Relaxed structures: UCo2Si2

One point defect at a time was put into UCo2Si2: Co vacancy; U vacancy. The perfect cell has 30 atoms. In each cell the atoms and the lattice relaxed.

UCo2Si2 (Fmmm), spin-polarized, relaxed in PBEsol:
{"group": "Fmmm", "cell": {"a": 5.419, "b": 5.424, "c": 9.481}, "sites": [["Co", "8f", 0.25, 0.25, 0.25], ["Si", "8i", 0, 0, 0.3764], ["U", "4a", 0, 0, 0]]}

UCo2Si2 (Fmmm), spin-polarized, relaxed in LDA:
{"group": "Fmmm", "cell": {"a": 5.373, "b": 5.376, "c": 9.416}, "sites": [["Co", "8f", 0.25, 0.25, 0.25], ["Si", "8i", 0, 0, 0.3761], ["U", "4a", 0, 0, 0]]}

UCo2Si2 (started in Fmmm), spin-polarized, relaxed in r2SCAN (doubtful):
{"group": "Cmmm", "cell": {"a": 5.632, "b": 9.253, "c": 5.629}, "sites": [["Co", "8m", 0.25, 0.25, 0.2508], ["Si", "4i", 0, 0.3694, 0], ["Si", "4j", 0, 0.1307, 0.5], ["U", "2a", 0, 0, 0], ["U", "2c", 0, 0.5, 0.5]]}

A neutral Co vacancy in UCo2Si2 (Fmmm), 30-atom cell, spin-polarized, relaxed in PBEsol:
29
Lattice="-0.0099 7.7041 0.0008 -5.7731 -1.919 -4.6311 -5.774 -1.9181 4.6319" pbc="T T T"
U -5.741 -1.901 -4.592
Co -5.743 -0.008 -2.36
Co -7.703 1.937 -2.36
Co -7.698 -1.916 -2.331
Co -3.901 1.969 -2.306
Co -5.83 3.872 -2.308
Co -3.916 5.735 -2.288
Si -1.934 1.697 -1.303
Si -1.929 6.014 -1.305
Si -9.603 1.947 -1.164
Si -5.805 1.918 -1.163
Si -9.588 -1.921 -1.089
Si -5.808 -1.906 -1.089
U -7.7 0.025 0.012
U -3.883 -0.015 0.045
U -7.71 3.845 0.008
U -3.836 3.868 -0.05
Si -1.916 1.925 1.089
Si -1.941 5.785 1.089
Si -9.638 1.93 1.159
Si -5.775 1.939 1.159
Si -9.406 -1.915 1.31
Si -5.989 -1.916 1.309
Co -5.718 0.054 2.347
Co -3.805 1.918 2.313
Co -5.735 3.821 2.322
Co -3.886 5.8 2.275
Co -7.706 1.938 2.393
U -5.799 1.922 4.582

A neutral Co vacancy in UCo2Si2 (Fmmm), 30-atom cell, spin-polarized, relaxed in LDA (doubtful):
{"group": "C2", "cell": {"a": 12.056, "b": 9.209, "c": 7.629, "beta": 108.34}, "sites": [["Co", "2a", 0, 0.4142, 0], ["Co", "2b", 0, 0.4117, 0.5], ["Co", "2b", 0, 0.9272, 0.5], ["Co", "4c", 0.1626, 0.4169, 0.3298], ["Co", "4c", 0.1693, 0.4111, 0.8365], ["Co", "4c", 0.1709, 0.918, 0.3404], ["Co", "4c", 0.1715, 0.9201, 0.8296], ["Si", "4c", 0.0005, 0.2845, 0.7501], ["Si", "4c", 0.0006, 0.0258, 0.2181], ["Si", "4c", 0.1478, 0.8076, 0.074], ["Si", "4c", 0.1635, 0.5485, 0.0801], ["Si", "4c", 0.1642, 0.5412, 0.584], ["Si", "4c", 0.1669, 0.7918, 0.5821], ["U", "4c", 0.0002, 0.6676, 0.7483], ["U", "4c", 0.1647, 0.1598, 0.5837], ["U", "4c", 0.1696, 0.1722, 0.0822]]}

A neutral U vacancy in UCo2Si2 (Fmmm), 30-atom cell, spin-polarized, relaxed in PBEsol:
{"group": "C2/m", "cell": {"a": 11.974, "b": 9.586, "c": 7.581, "beta": 108.29}, "sites": [["Co", "8j", 0.0014, 0.2576, 0.254], ["Co", "8j", 0.1676, 0.2464, 0.5841], ["Co", "8j", 0.171, 0.2607, 0.0866], ["Si", "4g", 0, 0.3778, 0], ["Si", "4h", 0, 0.3781, 0.5], ["Si", "8j", 0.157, 0.1241, 0.8408], ["Si", "8j", 0.162, 0.1255, 0.3212], ["U", "2c", 0, 0, 0.5], ["U", "4i", 0.1672, 0.5, 0.8335], ["U", "4i", 0.1751, 0.5, 0.3374]]}

A neutral U vacancy in UCo2Si2 (Fmmm), 30-atom cell, spin-polarized, relaxed in LDA:
{"group": "C2/m", "cell": {"a": 11.868, "b": 9.512, "c": 7.517, "beta": 108.27}, "sites": [["Co", "8j", 0.0017, 0.2581, 0.2543], ["Co", "8j", 0.1675, 0.2459, 0.5842], ["Co", "8j", 0.1713, 0.2615, 0.087], ["Si", "4g", 0, 0.3774, 0], ["Si", "4h", 0, 0.378, 0.5], ["Si", "8j", 0.1562, 0.1245, 0.8414], ["Si", "8j", 0.162, 0.1258, 0.3208], ["U", "2c", 0, 0, 0.5], ["U", "4i", 0.1671, 0.5, 0.8335], ["U", "4i", 0.1758, 0.5, 0.3377]]}

A neutral U vacancy in UCo2Si2 (Fmmm), 30-atom cell, spin-polarized, relaxed in r2SCAN (doubtful):
{"group": "C2/m", "cell": {"a": 12.255, "b": 9.563, "c": 7.74, "beta": 108.49}, "sites": [["Co", "8j", 0.0004, 0.2555, 0.7467], ["Co", "8j", 0.1678, 0.2486, 0.5836], ["Co", "8j", 0.1696, 0.2574, 0.0853], ["Si", "4g", 0, 0.3739, 0], ["Si", "4h", 0, 0.3746, 0.5], ["Si", "8j", 0.1605, 0.1273, 0.8388], ["Si", "8j", 0.1618, 0.1289, 0.3233], ["U", "2c", 0, 0, 0.5], ["U", "4i", 0.1684, 0.5, 0.8342], ["U", "4i", 0.1721, 0.5, 0.3374]]}
